Relaxed structures: CdSnS2

In CdSnS2 at 1 GPa, every Cd atom was replaced by Mg or Zn. Each began in the structure of CdSnS2, and the atoms and the lattice relaxed at 1 GPa within its symmetry.

MgSnS2 (P4mm), at 1 GPa, relaxed in rev-vdW-DF2 (VASP):
{"group": "P4mm", "cell": {"a": 4.884, "c": 3.927}, "sites": [["Mg", "1a", 0, 0, 0.1466], ["S", "2c", 0, 0.5, 0.0664], ["Sn", "1b", 0.5, 0.5, 0.7207]]}

ZnSnS2 (P4mm), at 1 GPa, relaxed in rev-vdW-DF2 (VASP):
{"group": "P4mm", "cell": {"a": 4.803, "c": 3.766}, "sites": [["S", "2c", 0, 0.5, 0.0845], ["Sn", "1b", 0.5, 0.5, 0.7047], ["Zn", "1a", 0, 0, 0.1263]]}
